Relaxed structures: Ga3AlP2Sb2

In Ga3AlP2Sb2, one Sb atom in 8 (next to 2 Al and 2 Ga) was replaced by Se, Sn or Te. All runs used one cell of 32 atoms, in which the atoms and the lattice relaxed.

Se substituting for Sb (next to 2 Al and 2 Ga) in Ga3AlP2Sb2 (Cm), 1 in 8, relaxed in r2SCAN:
32
Lattice="-3.3025 4.112 6.2403 -3.3025 -4.112 6.2403 11.8235 4.112 6.1651" pbc="T T T"
Ga 1.828 0 3.727
Al 5.547 2.009 4.04
Al -1.976 0 4.079
P 0.125 0 5.355
Ga 0.27 -2.07 6.638
Ga 0.27 2.07 6.638
Ga 7.797 4.112 6.609
Ga 3.498 4.112 7.292
Ga 3.458 0 7.378
P 9.904 4.112 7.839
P 2.343 2.09 7.873
Sb -1.676 -2.06 8.428
Sb -1.676 2.06 8.428
Sb 5.847 4.112 8.386
Ga 6.027 2.06 9.919
Ga 6.027 6.164 9.919
Ga -1.528 0 9.959
Al -5.306 0 10.321
Al 2.244 2.103 10.28
Sb 0.837 0 11.008
Sb 8.399 2.06 10.986
Se 0.883 4.112 11.016
Sb 8.399 6.163 10.986
P 4.306 2.077 11.537
P 4.306 6.147 11.537
P -3.233 0 11.575
Ga 4.552 4.112 12.86
Ga 7.756 2.036 13.511
Ga 7.756 6.188 13.511
P -0.96 2.022 14.113
P 6.644 4.112 14.088
Sb 2.557 4.112 14.608

Se substituting for Sb (next to 2 Al and 2 Ga) in Ga3AlP2Sb2 (Cm), 1 in 8, relaxed in PBE:
32
Lattice="-3.3483 4.152 6.3167 -3.3483 -4.152 6.3167 11.9385 4.152 6.2147" pbc="T T T"
Ga 1.84 0 3.769
Al -2.006 0 4.124
Al 5.603 2.029 4.071
P 0.109 0 5.407
Ga 0.249 -2.088 6.712
Ga 0.249 2.088 6.712
Ga 7.863 4.152 6.665
Ga 3.525 4.152 7.368
Ga 3.492 0 7.466
P 9.991 4.152 7.917
P 2.35 2.11 7.963
Sb -1.711 -2.078 8.529
Sb -1.711 2.078 8.529
Sb 5.899 4.152 8.473
Ga 6.076 2.081 10.026
Ga 6.076 6.223 10.026
Ga -1.564 0 10.08
Al -5.381 0 10.44
Al 2.254 2.123 10.388
Sb 0.835 0 11.131
Sb 8.48 2.08 11.1
Se 0.887 4.152 11.141
Sb 8.48 6.224 11.1
P -3.295 0 11.705
P 4.331 2.096 11.652
P 4.331 6.208 11.652
Ga 4.579 4.152 12.99
Ga 7.808 2.054 13.652
Ga 7.808 6.25 13.652
P 6.69 4.152 14.241
P -0.998 2.042 14.28
Sb 2.574 4.152 14.773

Sn substituting for Sb (next to 2 Al and 2 Ga) in Ga3AlP2Sb2 (Cm), 1 in 8, relaxed in r2SCAN:
32
Lattice="-3.3573 4.0324 6.3049 -3.3573 -4.0324 6.3049 12.0166 4.0324 6.2272" pbc="T T T"
Ga 1.826 0 3.824
Al -2.014 0 4.123
Al 5.703 1.979 4.067
P 0.051 0 5.389
Ga 7.971 4.032 6.703
Ga 0.265 -2.015 6.758
Ga 0.265 2.015 6.758
Ga 3.548 0 7.329
Ga 3.554 4.032 7.364
P 10.077 4.032 7.93
P 2.384 2.013 7.968
Sb 5.946 4.032 8.438
Sb -1.75 -2.035 8.501
Sb -1.75 2.035 8.501
Ga 6.156 2.01 10.033
Ga 6.156 6.054 10.033
Ga -1.55 0 10.071
Al -5.364 0 10.426
Al 2.346 2.053 10.372
Sb 0.825 0 11.13
Sb 8.514 2.015 11.102
Sb 8.514 6.05 11.102
Sn 0.803 4.032 11.153
P 4.427 2.011 11.637
P 4.427 6.054 11.637
P -3.279 0 11.689
Ga 4.593 4.032 13.01
Ga 7.902 2.023 13.638
Ga 7.902 6.042 13.638
P 6.706 4.032 14.233
P -0.973 2.02 14.273
Sb 2.569 4.032 14.742

Sn substituting for Sb (next to 2 Al and 2 Ga) in Ga3AlP2Sb2 (Cm), 1 in 8, relaxed in PBE:
32
Lattice="-3.3953 4.0756 6.3719 -3.3953 -4.0756 6.3719 12.1262 4.0756 6.2792" pbc="T T T"
Ga 1.845 0 3.87
Al 5.757 2.002 4.097
Al -2.036 0 4.162
P 0.042 0 5.44
Ga 0.255 -2.037 6.822
Ga 0.255 2.037 6.822
Ga 8.038 4.076 6.76
Ga 3.568 0 7.397
Ga 3.577 4.076 7.439
P 2.396 2.034 8.049
P 10.164 4.076 8.006
Sb 5.996 4.076 8.521
Sb -1.775 -2.06 8.593
Sb -1.775 2.06 8.593
Ga 6.211 2.031 10.132
Ga 6.211 6.12 10.132
Ga -1.572 0 10.176
Al -5.424 0 10.533
Al 2.362 2.073 10.469
Sb 0.834 0 11.242
Sb 8.598 2.037 11.208
Sb 8.598 6.115 11.208
Sn 0.816 4.076 11.265
P 4.456 2.032 11.745
P 4.456 6.119 11.745
P -3.325 0 11.804
Ga 4.618 4.076 13.134
Ga 7.961 2.046 13.774
Ga 7.961 6.106 13.774
P -0.999 2.042 14.421
P 6.753 4.076 14.376
Sb 2.577 4.076 14.891

Te substituting for Sb (next to 2 Al and 2 Ga) in Ga3AlP2Sb2 (Cm), 1 in 8, relaxed in r2SCAN:
32
Lattice="-3.3164 4.132 6.2608 -3.3164 -4.132 6.2608 11.8873 4.132 6.1928" pbc="T T T"
Ga 1.708 0 3.691
Al 5.655 2.121 4.032
Al -2.006 0 4.1
P 0.083 0 5.384
Ga 0.271 -2.08 6.672
Ga 0.271 2.08 6.672
Ga 7.869 4.132 6.651
Ga 3.529 4.132 7.333
Ga 3.474 0 7.453
P 2.368 2.091 7.896
P 9.975 4.132 7.882
Sb -1.708 -2.051 8.445
Sb -1.708 2.051 8.445
Sb 5.892 4.132 8.421
Ga -1.53 0 10.001
Ga 6.083 2.068 9.955
Ga 6.083 6.196 9.955
Al 2.339 2.011 10.293
Al -5.322 0 10.355
Sb 8.451 2.064 11.026
Sb 8.451 6.2 11.026
Sb 0.843 0 11.059
Te 0.863 4.132 11.053
P -3.242 0 11.622
P 4.369 2.067 11.585
P 4.369 6.197 11.585
Ga 4.564 4.132 12.905
Ga 7.789 2.06 13.552
Ga 7.789 6.203 13.552
P 6.666 4.132 14.139
P -0.949 2.041 14.157
Sb 2.575 4.132 14.677

Te substituting for Sb (next to 2 Al and 2 Ga) in Ga3AlP2Sb2 (Cm), 1 in 8, relaxed in PBE:
32
Lattice="-3.3618 4.1712 6.3369 -3.3618 -4.1712 6.3369 12.0039 4.1712 6.2436" pbc="T T T"
Ga 1.715 0 3.733
Al -2.036 0 4.144
Al 5.713 2.138 4.064
P 0.065 0 5.439
Ga 0.25 -2.099 6.747
Ga 0.25 2.099 6.747
Ga 7.938 4.171 6.709
Ga 3.561 4.171 7.412
Ga 3.508 0 7.53
P 2.378 2.11 7.988
P 10.065 4.171 7.96
Sb -1.744 -2.068 8.546
Sb -1.744 2.068 8.546
Sb 5.948 4.171 8.511
Ga -1.562 0 10.123
Ga 6.135 2.088 10.062
Ga 6.135 6.255 10.062
Al 2.352 2.033 10.401
Al -5.396 0 10.475
Sb 8.533 2.083 11.141
Sb 8.533 6.259 11.141
Sb 0.846 0 11.182
Te 0.865 4.171 11.176
P 4.397 2.087 11.7
P 4.397 6.256 11.7
P -3.301 0 11.751
Ga 4.59 4.171 13.036
Ga 7.842 2.079 13.694
Ga 7.842 6.263 13.694
P -0.984 2.061 14.325
P 6.712 4.171 14.293
Sb 2.59 4.171 14.84
